Crystal record: Cd2ZnSe2Te (Imm2)

Cd2ZnSe2Te was built from Cd2ZnS2Te (Imm2; itself made from CdS by substitution) by replacing S by Se.

Method
The geometry is from PBE (VASP, 450 eV cutoff) under symmetry constraints. Single-point runs followed with the hybrid HSE06@PBE (GPAW) and GLLB-SC (GPAW). Values from the machine-learned potential SevenNet-0 follow a separate relaxation.

Computing times, on virtual CPUs of a shared server
Method | k-points | One run
PBE (VASP) | 6×6×6 | not given
GLLB-SC (GPAW) | 6×6×6 | 5.9 min on 2 CPUs
HSE06@PBE (GPAW) | 3×3×3 | 6 min on 2 CPUs
SevenNet-0 | n/a | under 1 s on 1 CPU
One run is the wall time to compute the 6-atom cell from scratch, at fixed geometry with those k-points, plus any analysis of its bands, orbitals and charges, which differs between methods.

Spin-orbit coupling is left out of the properties listed below, though the crystal holds Te.

Structure
The crystal is orthorhombic (Imm2). Its primitive cell in POSCAR format:
Cd2ZnSe2Te
1.0
0 -4.3875 0
-4.3541 0 0
2.1771 -2.1938 -9.3193
Se Zn Cd Te
2 1 2 1
Direct
0.7463 0.7537 0.5074
0.0784 0.4216 0.8433
0.0074 0.9926 0.9852
0.3296 0.6704 0.3408
0.6619 0.3381 0.6761
0.4264 0.0736 0.1473

Zn has 2 Se at 2.55 and 2 Te at 2.66 Å.

Stability
At 0 K, SevenNet-0 finds no imaginary vibration in a supercell of 24 atoms.

Properties
Band gap (eV): PBE gives 0.42, HSE06@PBE gives 1.15, GLLB-SC gives 1.05
Formation energy (eV/atom): PBE gives −0.563, SevenNet-0 gives −0.585
Volume per atom (Å³): PBE gives 29.67, SevenNet-0 gives 29.75
Bulk modulus (GPa): SevenNet-0 gives 43
Harmonic-mean electron mass (m_e): PBE gives 0.054
Harmonic-mean hole mass (m_e): PBE gives 0.13

In PBE the gap is direct; the valence edge is mainly Te p and Se p; the conduction edge is mainly Cd s, Se s and Zn s.